Relaxed structures: AgAl

A uniaxial stress strained AgAl along [1-100]. Positive strain is tensile. Indices refer to the conventional cell of the ordered crystal (R-3m). On the cubic axes of the simpler crystal in which Al and Ag aren't told apart, [1-100] is of the type <211>. The atoms and the rest of the lattice relaxed, so that the only stress is the imposed one.

AgAl (R-3m), -1% uniaxial strain along [1-100], relaxed in PBEsol (VASP):
{"group": "C2/m", "cell": {"a": 4.998, "b": 2.946, "c": 4.711, "beta": 111.02}, "sites": [["Ag", "2a", 0, 0, 0], ["Al", "2d", 0, 0.5, 0.5]]}

AgAl (R-3m), -2% uniaxial strain along [1-100], relaxed in PBEsol (VASP):
{"group": "C2/m", "cell": {"a": 4.947, "b": 2.971, "c": 4.715, "beta": 111.07}, "sites": [["Ag", "2a", 0, 0, 0], ["Al", "2d", 0, 0.5, 0.5]]}

AgAl (R-3m), -3% uniaxial strain along [1-100], relaxed in PBEsol (VASP):
{"group": "C2/m", "cell": {"a": 4.897, "b": 2.994, "c": 4.716, "beta": 111.02}, "sites": [["Ag", "2a", 0, 0, 0], ["Al", "2d", 0, 0.5, 0.5]]}

AgAl (R-3m), -3% uniaxial strain along [1-100], other dimensions held, relaxed in PBEsol (VASP):
{"group": "C2/m", "cell": {"a": 4.897, "b": 2.915, "c": 4.692, "beta": 110.36}, "sites": [["Ag", "2a", 0, 0, 0], ["Al", "2d", 0, 0.5, 0.5]]}
